Relaxed structures: In7P6As

In In7P6As, one P atom in 18 (site 1 of 3) was replaced by Si or Sn. All runs used one cell of 42 atoms, in which the atoms and the lattice relaxed.

In7P6As (P1), relaxed in r2SCAN:
42
Lattice="5.3082 -2.9673 9.2878 -6.6346 8.9034 0 -6.6348 -8.9036 -0.0008" pbc="T T T"
In -6.635 -8.08 -0.001
In -6.635 -2.145 0
In -6.635 3.791 0
P -8.635 -3.605 0.655
P -2 -0.637 0.656
P -8.634 2.331 0.656
In -3.981 -5.085 1.326
In -10.615 -2.118 1.326
In -3.98 0.85 1.326
P -5.963 -6.573 1.961
P -5.963 -0.638 1.961
P -5.963 5.298 1.962
In -7.968 -5.121 2.607
In -1.333 -2.153 2.608
In -7.968 0.814 2.607
P -3.321 -3.602 3.308
P -9.956 -0.634 3.308
P -3.321 2.334 3.308
In -5.27 -8.013 3.958
In -5.27 -2.077 3.959
In -5.27 3.859 3.959
As -7.298 -3.601 4.643
As -0.663 -0.633 4.644
As -7.298 2.334 4.643
In -2.691 -5.045 5.328
In -9.326 -2.077 5.328
In -2.691 0.891 5.329
P -4.64 -6.569 5.979
P 1.994 -3.602 5.979
P -4.64 -0.634 5.979
In -6.628 -5.121 6.679
In 0.007 -2.153 6.68
In -6.628 0.815 6.68
P -1.998 -9.541 7.325
P -1.998 -3.605 7.326
P -1.998 2.33 7.326
In -3.981 -8.053 7.961
In 2.654 -5.085 7.961
In -3.981 -2.117 7.961
P 0.673 -6.572 8.631
P -5.961 -3.604 8.631
P 0.673 -0.636 8.631

In7P6As (P1), relaxed in PBEsol:
42
Lattice="5.2832 -2.9534 9.2428 -6.603 8.8624 0.0001 -6.6038 -8.8631 -0.001" pbc="T T T"
In -6.604 -8.046 -0.001
In -6.604 -2.137 0
In -6.603 3.771 0
P -8.595 -3.588 0.652
P -1.991 -0.633 0.653
P -8.595 2.321 0.653
In -3.962 -5.062 1.32
In -10.565 -2.108 1.319
In -3.962 0.847 1.32
P -5.935 -6.544 1.949
P -5.935 -0.635 1.95
P -5.935 5.273 1.95
In -7.931 -5.1 2.592
In -1.328 -2.145 2.593
In -7.931 0.809 2.593
P -3.306 -3.585 3.292
P -9.909 -0.631 3.291
P -3.305 2.323 3.292
In -5.244 -7.974 3.938
In -5.244 -2.066 3.938
In -5.244 3.843 3.938
As -7.263 -3.585 4.62
As -0.66 -0.63 4.621
As -7.263 2.324 4.621
In -2.68 -5.02 5.304
In -9.283 -2.066 5.304
In -2.68 0.889 5.304
P -4.618 -6.539 5.949
P -4.618 -0.631 5.95
P 1.986 -3.585 5.95
In -6.596 -5.1 6.649
In 0.007 -2.145 6.65
In -6.596 0.809 6.649
P -1.989 -9.497 7.292
P -1.989 -3.589 7.292
P -1.988 2.32 7.292
In -3.962 -8.015 7.922
In 2.641 -5.061 7.922
In -3.962 -2.107 7.922
P 0.671 -6.541 8.589
P -5.932 -3.587 8.589
P 0.671 -0.633 8.589

Si substituting for P (site 1 of 3) in In7P6As (P1), 1 in 18, relaxed in r2SCAN:
42
Lattice="5.3086 -2.9713 9.3146 -6.6479 8.9123 0.0064 -6.6247 -8.8951 -0.0003" pbc="T T T"
In -6.607 -8.066 0.029
In -6.636 -2.138 0.005
P -8.645 -3.602 0.634
P -1.986 -0.64 0.664
P -8.635 2.349 0.652
In -3.976 -5.091 1.338
In -10.603 -2.087 1.337
In -3.963 0.858 1.324
P -5.976 -6.55 1.993
P -5.945 -0.625 1.961
P -5.978 5.296 1.961
In -7.976 -5.085 2.607
In -1.323 -2.152 2.626
In -7.968 0.818 2.604
P -3.319 -3.601 3.323
Si -9.965 -0.623 3.332
P -3.33 2.343 3.318
In -5.247 -7.999 3.981
In -5.276 -2.07 3.965
In -5.269 3.885 3.975
As -7.303 -3.596 4.662
As -0.679 -0.621 4.667
As -7.298 2.348 4.655
In -2.686 -5.047 5.347
In -2.711 0.897 5.346
In -9.33 -2.047 5.353
P -4.648 -6.552 6.013
P 2 -3.617 6.017
P -4.658 -0.63 5.997
In -6.628 -5.101 6.699
In 0.008 -2.154 6.692
In -6.643 0.827 6.703
P -2.01 2.338 7.343
P -1.979 -9.558 7.37
P -2.001 -3.602 7.351
In -3.962 -8.058 7.969
In 2.653 -5.096 8
In -3.989 -2.11 7.986
P 0.671 -6.581 8.665
P -5.973 -3.597 8.65
P 0.672 -0.639 8.653
In -1.328 0.831 9.304

Si substituting for P (site 1 of 3) in In7P6As (P1), 1 in 18, relaxed in PBEsol:
42
Lattice="5.2824 -2.956 9.2697 -6.6152 8.8691 0.0073 -6.5934 -8.8528 -0.0006" pbc="T T T"
In -6.574 -8.029 0.031
In -6.604 -2.13 0.006
P -8.606 -3.583 0.63
P -1.976 -0.636 0.661
P -8.594 2.336 0.65
In -3.958 -5.067 1.332
In -10.555 -2.079 1.331
In -3.943 0.854 1.317
P -5.917 -0.62 1.949
P -5.949 5.27 1.949
P -5.948 -6.519 1.984
In -7.94 -5.061 2.592
In -1.317 -2.144 2.612
In -7.93 0.812 2.589
P -3.304 -3.583 3.308
Si -9.916 -0.621 3.316
P -3.315 2.331 3.302
In -5.249 -2.058 3.944
In -5.222 -7.958 3.962
In -5.242 3.87 3.956
As -7.27 -3.577 4.639
As -0.675 -0.617 4.644
As -7.262 2.336 4.631
In -2.674 -5.021 5.323
In -9.287 -2.036 5.333
In -2.7 0.895 5.322
P -4.625 -6.52 5.984
P 1.992 -3.599 5.988
P -4.637 -0.628 5.969
In -6.597 -5.077 6.668
In 0.008 -2.146 6.662
In -6.612 0.822 6.673
P -1.969 -9.513 7.337
P -1.992 -3.584 7.317
P -2 2.328 7.309
In -3.943 -8.02 7.93
In -3.97 -2.1 7.948
In 2.639 -5.071 7.962
P 0.667 -6.55 8.624
P -5.943 -3.58 8.61
P 0.669 -0.635 8.611
In -1.323 0.825 9.258

Sn substituting for P (site 1 of 3) in In7P6As (P1), 1 in 18, relaxed in r2SCAN:
42
Lattice="5.3181 -2.9846 9.3538 -6.6667 8.9474 0.0089 -6.6512 -8.9359 0.0078" pbc="T T T"
In -6.623 -8.104 0.079
P -8.665 -3.639 0.607
P -8.664 2.378 0.628
P -1.979 -0.651 0.668
In -10.678 -2.183 1.224
In -3.95 0.861 1.321
In -3.997 -5.114 1.362
P -6.02 -6.551 2.021
P -5.925 -0.635 1.952
P -6.016 5.291 1.964
In -8.036 -5.095 2.613
In -1.33 -2.164 2.638
In -7.87 0.91 2.565
P -3.332 -3.614 3.343
P -3.344 2.35 3.33
Sn -10 -0.633 3.367
In -5.294 -2.075 3.985
In -5.276 3.905 3.999
In -5.398 -7.941 4.071
As -7.313 -3.628 4.671
As -0.721 -0.635 4.705
As -7.309 2.371 4.696
In -2.702 -5.066 5.369
In -2.748 0.9 5.373
In -9.33 -2.157 5.524
P -4.689 -0.638 6.029
P -4.669 -6.555 6.084
P 1.986 -3.664 6.076
In -6.669 -5.115 6.727
In 0.002 -2.167 6.732
In -6.672 0.819 6.742
P -2.013 -3.62 7.382
P -2.022 2.354 7.361
P -1.972 -9.61 7.455
In -3.981 -8.124 7.997
In -4.006 -2.129 8.016
In 2.643 -5.145 8.058
P 0.656 -6.627 8.717
P -6.015 -3.599 8.665
P 0.669 -0.644 8.691
In -1.342 0.837 9.317
In -1.341 -5.133 9.352

Sn substituting for P (site 1 of 3) in In7P6As (P1), 1 in 18, relaxed in PBEsol:
42
Lattice="5.2915 -2.9681 9.308 -6.633 8.9027 0.01 -6.6208 -8.8936 0.0071" pbc="T T T"
In -6.591 -8.066 0.083
P -8.628 -3.62 0.603
P -8.624 2.364 0.625
P -1.968 -0.648 0.664
In -10.632 -2.175 1.218
In -3.929 0.856 1.313
In -3.979 -5.091 1.356
P -5.895 -0.632 1.939
P -5.991 -6.52 2.014
P -5.987 5.263 1.952
In -8.001 -5.072 2.596
In -1.324 -2.156 2.622
In -7.832 0.902 2.551
P -3.317 -3.596 3.326
P -3.328 2.337 3.314
Sn -9.951 -0.632 3.351
In -5.267 -2.061 3.963
In -5.248 3.888 3.979
In -5.374 -7.9 4.054
As -7.28 -3.607 4.645
As -0.717 -0.633 4.681
As -7.273 2.359 4.672
In -2.69 -5.039 5.343
In -2.737 0.896 5.349
In -9.287 -2.147 5.504
P 1.977 -3.645 6.046
P -4.667 -0.636 6
P -4.646 -6.522 6.056
In -6.638 -5.09 6.694
In 0.003 -2.158 6.701
In -6.64 0.814 6.711
P -2.003 -3.603 7.347
P -2.012 2.344 7.325
P -1.963 -9.562 7.422
In -3.963 -8.085 7.957
In 2.629 -5.12 8.019
In -3.987 -2.119 7.977
P -5.986 -3.581 8.623
P 0.666 -0.64 8.648
P 0.651 -6.595 8.675
In -1.336 -5.109 9.307
In -1.338 0.831 9.271
